Crystal record: Ca2AuB (R3m)

Ca2AuB was modelled from Ca2IrB (R3m) by replacing Ir by Au.

Our DFT code relaxed the cell in r2SCAN, with our DFT code's soft PAW datasets, plane waves to 500 eV, Gaussian smearing of 0.1 eV. A copy was also relaxed with PBEsol (our DFT code).

Computing times, on virtual CPUs of a shared AMD EPYC server
Method | k-points | One run
r2SCAN (our DFT code) | 11×11×11 | 68 s on 1 CPU
PBEsol (our DFT code) | 11×11×11 | 50 s on 1 CPU
mBEEF (VASP) | 11×11×11 | not given
rSCAN (GPAW) | 11×11×11 | not given
HSE06 (our DFT code) | 9×9×9 | 77 s on 6 CPUs
HISS+SOC (our DFT code) | 9×9×9 | 2.9 min on 16 CPUs
One run is the wall time to compute the 4-atom cell from scratch, at fixed geometry with those k-points, plus any analysis of its bands, orbitals and charges, which differs between methods.

The plasma energy is the unscreened one, from the bands' slopes on the Fermi surface, which was sampled on a fine grid of its own, and not on the k-mesh. It is not the plasmon's energy, which is shifted by transitions between bands. Among metals that have been measured, Drude fits to optical data mostly come within 10% of such values for simple and noble metals. They are up to about 40% lower for transition metals and their compounds, and lower still for strongly correlated ones. The mean over directions is a root mean square, and can be far from the value in any one direction: here the values in the basal plane and along c differ by a factor of up to 1.8. Spin-orbit coupling can matter with Au: in tests on metals with 5d elements, it lowered the plasma energy by 5% typically and 17% at most. The resistivity is only the part that phonons cause in a perfect, ordered crystal, by the Boltzmann equation with harmonic phonons and no thermal expansion. In tests, half of 74 compounds measured 1.1 to 2 times r2SCAN's value, or 1.2 to 2.1 times PBEsol's, in part from their defects. A quarter measured more, carbides often several times as much, and a few about a third less than was computed. Spin-orbit coupling is left out, and can matter with Au: in tests with Ta, W, Re, Ir and Pt, leaving it out put the resistivity 4 to 36% low. The mean over directions is the inverse of the mean conductivity, and is near a polycrystal's value.

The crystal is trigonal (R3m). Its primitive cell in extended XYZ format, in Å:
4
Lattice="-3.9785 0 0 1.9893 -3.4455 0 1.9893 1.1485 7.4262" pbc="T T T"
B 0 0 5.404
Ca 0 -2.297 7.279
Ca 0 -2.297 3.534
Au 1.989 -1.148 5.408

Property | r2SCAN | PBEsol
Formation energy (eV/atom) | −0.181 | −0.152
Volume per atom (Å³) | 25.45 | 24.60
Resistivity from phonons at 300 K (mean over directions), in μΩ cm | 30.1 | 29.0
Drude plasma energy (mean over directions), in eV | 4.06 | 3.99

It has no band gap in r2SCAN. It has none in HSE06 or HISS+SOC either.

At 0 K, r2SCAN finds no imaginary vibration in a supercell of 256 atoms.